Trigonal CaLa3In8 from first principles

CaLa3In8 was modelled from CaY3Al8 (R3m) by replacing Al by In, then replacing Y by La.

The geometry is from r2SCAN (VASP, 450 eV cutoff) under symmetry constraints. Values from PBEsol (VASP) and the machine-learned potential MACE-MPA-0 follow a separate relaxation.

Computing times, on virtual CPUs of a shared Intel Xeon server
Method | k-points | One run
r2SCAN (VASP) | 6×6×6 | not given
r2SCAN (GPAW) | 6×6×6 | 58 min on 8 CPUs
PBEsol (VASP) | 6×6×6 | not given
mBEEF (VASP) | 6×6×6 | not given
MACE-MPA-0 | n/a | under 1 s on 1 CPU
One run is the wall time to compute the 12-atom cell from scratch, at fixed geometry with those k-points, plus any analysis of its bands, orbitals and charges, which differs between methods.

The density of states is a broadened average over interpolated bands, and can be 20% or more from the value at the Fermi level itself.

data_CaLa3In8
_symmetry_space_group_name_H-M 'R3m'
_symmetry_Int_Tables_number 160
_cell_length_a 6.135
_cell_length_b 6.135
_cell_length_c 30.057
_cell_angle_alpha 90
_cell_angle_beta 90
_cell_angle_gamma 120
loop_
_atom_site_label
_atom_site_fract_x
_atom_site_fract_y
_atom_site_fract_z
In1 0 0 0.3124
In2 0 0 0.8121
In3 0.0007 0.5003 0.0623
In4 0.3327 0.1663 0.2289
Ca1 0 0 0.9999
La1 0 0 0.1238
La2 0 0 0.4992
La3 0 0 0.6257

Formation energy (eV/atom): r2SCAN gives −0.583, PBEsol gives −0.497, MACE-MPA-0 gives −0.452
Volume per atom (Å³): r2SCAN gives 27.21, PBEsol gives 26.25, MACE-MPA-0 gives 27.61
Bulk modulus (GPa): MACE-MPA-0 gives 43
Density of states within 0.4 eV of E_F (states/eV per atom): r2SCAN gives 0.56, PBEsol gives 0.61

It has no band gap in r2SCAN, and the states at the Fermi level are mainly La d and In p.

At 0 K, MACE-MPA-0 finds no imaginary vibration in a supercell of 48 atoms.